Ti3Co13 (P-6m2)

This crystal was built from Ti3Ni13 (P-6m2) by replacing Ni by Co.

Method
PBEsol: plane-wave DFT (VASP), gave the structure
MACE-MPA-0: machine-learned potential, relaxed for itself

Computing times, on virtual CPUs of a shared AMD EPYC server
Method | k-points | One run
PBEsol (VASP) | 7×7×4 | not given
r2SCAN (VASP) | 7×7×4 | not given
MACE-MPA-0 | n/a | 1.2 s on 1 CPU
PBEsol+DMFT (w2dynamics) | 8×8×4 | 24 min on 16 CPUs
One run is the wall time to compute the 16-atom cell from scratch, at fixed geometry with those k-points, plus any analysis of its bands, orbitals and charges, which differs between methods. DMFT's k-points and times are for primitive cells, which can have fewer atoms, and one run covers its bands and all the iterations of its loop.

The density of states is a broadened average over interpolated bands, and can be 20% or more from the value at the Fermi level itself. The spins were started parallel, and another order may lie lower.

Structure
The crystal is hexagonal, P-6m2 (No. 187), with a = 4.992 Å, c = 8.165 Å. Its sites are Ti 1e (2/3, 1/3, 0), 2g (0, 0, 0.235); Co 1d (1/3, 2/3, 1/2), 3j (0.1740, 0.3480, 0), 3k (0.3384, 0.1692, 1/2), 6n (0.0075, 0.5037, 0.259).

Properties
Property | PBEsol | MACE-MPA-0
Formation energy (eV/atom) | −0.189 | −0.165
Spin moment per atom (μB) | 0.90 | n/a
Volume per atom (Å³) | 11.01 | 11.55
Bulk modulus (GPa) | n/a | 174
Density of states within 0.4 eV of E_F (states/eV per atom) | 1.15 | n/a

It has no band gap in PBEsol, and the states at the Fermi level are mainly Co d. Dynamical mean-field theory (PBEsol+DMFT in w2dynamics; U = 7.3 eV and J = 0.88 eV on Co d; U = 3.7 eV and J = 0.57 eV on Ti d) describes the paramagnet at 600 K. Such results depend on U and J. The paramagnet is a Fermi liquid. It has a mass enhancement of 1.7 and no large unscreened d moment.

Stability
At 0 K, MACE-MPA-0 finds no imaginary vibration in a supercell of 64 atoms.